Computed properties of SnH3BrClF (Pnma)

This crystal was built from CH3BrClF (Pnma) by replacing C by Sn.

Our DFT code relaxed the cell in r2SCAN+D3(BJ), with our DFT code's soft PAW datasets, plane waves to 500 eV, Gaussian smearing of 0.02 eV. A copy was also relaxed with the hybrid HSE06+D3(BJ) (our DFT code) and rVV10 (our DFT code).

Computing times, on virtual CPUs of a shared AMD EPYC server
Method | k-points | One run
r2SCAN+D3(BJ) (our DFT code) | 2×3×3 | 65 s on 1 CPU
rVV10 (our DFT code) | 2×3×3 | 41 s on 1 CPU
r2SCAN+rVV10 (our DFT code) | 2×3×3 | 18 s on 2 CPUs
TASK (VASP) | 2×3×3 | not given
DD-RSH-CAM (our DFT code) | 1×2×2 | 1.7 min on 1 CPU
HSE06+D3(BJ) (our DFT code) | 2×3×3 | 1.9 min on 2 CPUs
One run is the wall time to compute the 28-atom cell from scratch, at fixed geometry with those k-points, plus any analysis of its bands, orbitals and charges, which differs between methods. One run of DD-RSH-CAM (our DFT code) leaves out the run for its permittivity. Semilocal runs correct the energies, forces and stresses of HSE06+D3(BJ) (our DFT code) for a coarse k-mesh, and a single run's time leaves them out.

An atom moved by 1.0 Å as the cell relaxed, so its bonds may not be those that it was built with. The formation energy's elemental references include the Br2 molecule. HSE06+D3(BJ) (our DFT code): In tests on layered crystals, this functional made a layer's own lattice about 1% too small, and put the layers about 3% too close. The HSE06+D3(BJ) k-mesh is coarse, which can put its gap about 0.05 eV off.

{"space_group": "Pnma (No. 62)", "abc_angstrom": [10.647, 7.041, 7.913], "angles": [90, 90, 90], "sites": [["H", "4c", 0.2875, 0.25, 0.0189], ["H", "8d", 0.0823, 0.0445, 0.859], ["Sn", "4c", 0.1397, 0.25, 0.9384], ["F", "4c", 0.0477, 0.25, 0.1647], ["Cl", "4c", 0.2047, 0.75, 0.1249], ["Br", "4c", 0.1675, 0.25, 0.4036]]}

At 0 K, r2SCAN+D3(BJ) finds no imaginary vibration at the zone centre.

Property | r2SCAN+D3(BJ) | HSE06+D3(BJ) | rVV10
Band gap (eV) | 2.95 | 4.15 | 2.31
Formation energy (eV/atom) | −0.392 | −0.362 | −0.385
Volume per atom (Å³) | 21.19 | 21.43 | 20.18
Bulk modulus (GPa) | n/a | 4 | 6

In r2SCAN+D3(BJ) the valence edge is mainly Br p and Cl p; the conduction edge is mainly Br p and Cl p. The hybrid DD-RSH-CAM in our DFT code disagrees on the band gap, giving 6.32 eV. The machine-learned potential PET-MAD-S 1.6+D3(BJ) has no result, as it relaxes the crystal to another structure.